Computed properties of Ti3In5 (Cmmm)

This crystal was derived from Sc3In5 (Cmmm) by replacing Sc by Ti.

The geometry is from r2SCAN (our DFT code, 500 eV cutoff) under symmetry constraints. Single-point runs followed with all-electron LDA (FLEUR). Values from PBEsol (our DFT code) and the machine-learned potential MACE-MPA-0 follow a separate relaxation.

Computing times, on virtual CPUs of a shared AMD EPYC server
Method | k-points | One run
r2SCAN (our DFT code) | 6×6×8 | 66 s on 1 CPU
PBEsol (our DFT code) | 6×6×8 | 49 s on 1 CPU
LDA (FLEUR) | 6×6×8 | not given
r2SCAN+SOC (our DFT code) | 6×6×8 | 75 s on 2 CPUs
MACE-MPA-0 | n/a | under 1 s on 1 CPU
One run is the wall time to compute the 8-atom cell from scratch, at fixed geometry with those k-points, plus any analysis of its bands, orbitals and charges, which differs between methods.

The density of states is a broadened average over interpolated bands, and can be 20% or more from the value at the Fermi level itself.

Property | r2SCAN | PBEsol | MACE-MPA-0 | LDA
Formation energy (eV/atom) | −0.179 | −0.151 | −0.074 | n/a
Volume per atom (Å³) | 19.91 | 19.41 | 20.23 | n/a
Bulk modulus (GPa) | 93 | 96 | 79 | n/a
Density of states at E_F (states/eV per atom) | 0.59 | 0.65 | n/a | 0.69
Shear modulus (GPa) | 51 | 52 | 34 | n/a
Debye temperature from elasticity (K) | 320 | 320 | 264 | n/a
Highest phonon at Γ (cm⁻¹) | n/a | 260 | 186 | n/a

It has no band gap in r2SCAN, and the states at the Fermi level are mainly Ti d.

At 0 K, PBEsol finds no imaginary vibration at the zone centre.

data_Ti3In5
_symmetry_space_group_name_H-M 'Cmmm'
_symmetry_Int_Tables_number 65
_cell_length_a 8.538
_cell_length_b 8.904
_cell_length_c 4.191
_cell_angle_alpha 90
_cell_angle_beta 90
_cell_angle_gamma 90
loop_
_atom_site_label
_atom_site_fract_x
_atom_site_fract_y
_atom_site_fract_z
Ti1 0 0 0
Ti2 0.2544 0 0.5
In1 0 0.5 0
In2 0.25 0.25 0
In3 0 0.2318 0.5